Relaxed structures: Sn3GeSe4

Hydrostatic pressure was applied to Sn3GeSe4. The atoms and the lattice relaxed at each pressure.

Sn3GeSe4 (Cm), relaxed in PBEsol:
{"group": "Cm", "cell": {"a": 15.824, "b": 3.83, "c": 11.235, "beta": 134.36}, "sites": [["Ge", "2a", 0.2808, 0.5, 0.6663], ["Se", "2a", 0.1357, 0, 0.4846], ["Se", "2a", 0.1592, 0.5, 0.7891], ["Se", "2a", 0.3454, 0, 0.2132], ["Se", "2a", 0.3677, 0.5, 0.5324], ["Sn", "2a", 0.106, 0, 0.8971], ["Sn", "2a", 0.2106, 0, 0.3174], ["Sn", "2a", 0.3947, 0.5, 0.0999]]}

Sn3GeSe4 (Cm), relaxed in r2SCAN:
{"group": "Cm", "cell": {"a": 16.419, "b": 3.853, "c": 11.689, "beta": 134.47}, "sites": [["Ge", "2a", 0.2796, 0.5, 0.6577], ["Se", "2a", 0.1402, 0, 0.483], ["Se", "2a", 0.1629, 0.5, 0.7984], ["Se", "2a", 0.3396, 0, 0.206], ["Se", "2a", 0.3648, 0.5, 0.5318], ["Sn", "2a", 0.1089, 0, 0.8971], ["Sn", "2a", 0.2144, 0, 0.3246], ["Sn", "2a", 0.3896, 0.5, 0.1015]]}

Sn3GeSe4 (Cm), at 0.5 GPa, relaxed in PBEsol:
{"group": "Cm", "cell": {"a": 15.637, "b": 3.814, "c": 11.096, "beta": 134.34}, "sites": [["Ge", "2a", 0.2172, 0, 0.3304], ["Se", "2a", 0.1314, 0, 0.4684], ["Se", "2a", 0.1521, 0.5, 0.7845], ["Se", "2a", 0.3434, 0, 0.2138], ["Se", "2a", 0.3645, 0.5, 0.5134], ["Sn", "2a", 0.1051, 0, 0.9033], ["Sn", "2a", 0.2913, 0.5, 0.6852], ["Sn", "2a", 0.395, 0.5, 0.101]]}

Sn3GeSe4 (Cm), at 0.5 GPa, relaxed in r2SCAN:
{"group": "Cm", "cell": {"a": 16.168, "b": 3.837, "c": 11.494, "beta": 134.41}, "sites": [["Ge", "2a", 0.2191, 0, 0.3382], ["Se", "2a", 0.1341, 0, 0.4683], ["Se", "2a", 0.1577, 0.5, 0.7915], ["Se", "2a", 0.3395, 0, 0.2053], ["Se", "2a", 0.3606, 0.5, 0.5151], ["Sn", "2a", 0.109, 0, 0.9008], ["Sn", "2a", 0.2871, 0.5, 0.6784], ["Sn", "2a", 0.3928, 0.5, 0.1024]]}

Sn3GeSe4 (Cm), at 1 GPa, relaxed in PBEsol:
{"group": "Cm", "cell": {"a": 15.487, "b": 3.797, "c": 10.988, "beta": 134.33}, "sites": [["Ge", "2a", 0.2156, 0, 0.3278], ["Se", "2a", 0.1306, 0, 0.4688], ["Se", "2a", 0.1503, 0.5, 0.7828], ["Se", "2a", 0.3454, 0, 0.2161], ["Se", "2a", 0.3648, 0.5, 0.5121], ["Sn", "2a", 0.105, 0, 0.906], ["Sn", "2a", 0.2927, 0.5, 0.6871], ["Sn", "2a", 0.3957, 0.5, 0.0993]]}

Sn3GeSe4 (Cm), at 1 GPa, relaxed in r2SCAN:
{"group": "Cm", "cell": {"a": 15.97, "b": 3.822, "c": 11.35, "beta": 134.35}, "sites": [["Ge", "2a", 0.2181, 0, 0.3354], ["Se", "2a", 0.1331, 0, 0.4684], ["Se", "2a", 0.1556, 0.5, 0.7896], ["Se", "2a", 0.3413, 0, 0.2077], ["Se", "2a", 0.3614, 0.5, 0.5139], ["Sn", "2a", 0.1081, 0, 0.9029], ["Sn", "2a", 0.2883, 0.5, 0.6806], ["Sn", "2a", 0.3939, 0.5, 0.1015]]}

Sn3GeSe4 (Cm), at 1.5 GPa, relaxed in PBEsol:
{"group": "Cm", "cell": {"a": 15.338, "b": 3.78, "c": 10.9, "beta": 134.23}, "sites": [["Ge", "2a", 0.2146, 0, 0.3261], ["Se", "2a", 0.1296, 0, 0.469], ["Se", "2a", 0.1489, 0.5, 0.7817], ["Se", "2a", 0.3469, 0, 0.2175], ["Se", "2a", 0.3654, 0.5, 0.5111], ["Sn", "2a", 0.1047, 0, 0.9085], ["Sn", "2a", 0.2936, 0.5, 0.6883], ["Sn", "2a", 0.3964, 0.5, 0.0976]]}

Sn3GeSe4 (Cm), at 1.5 GPa, relaxed in r2SCAN:
{"group": "Cm", "cell": {"a": 15.803, "b": 3.806, "c": 11.235, "beta": 134.3}, "sites": [["Ge", "2a", 0.217, 0, 0.3329], ["Se", "2a", 0.1324, 0, 0.4688], ["Se", "2a", 0.1541, 0.5, 0.7882], ["Se", "2a", 0.3427, 0, 0.2096], ["Se", "2a", 0.3619, 0.5, 0.5128], ["Sn", "2a", 0.1073, 0, 0.9045], ["Sn", "2a", 0.2896, 0.5, 0.6826], ["Sn", "2a", 0.3949, 0.5, 0.1007]]}
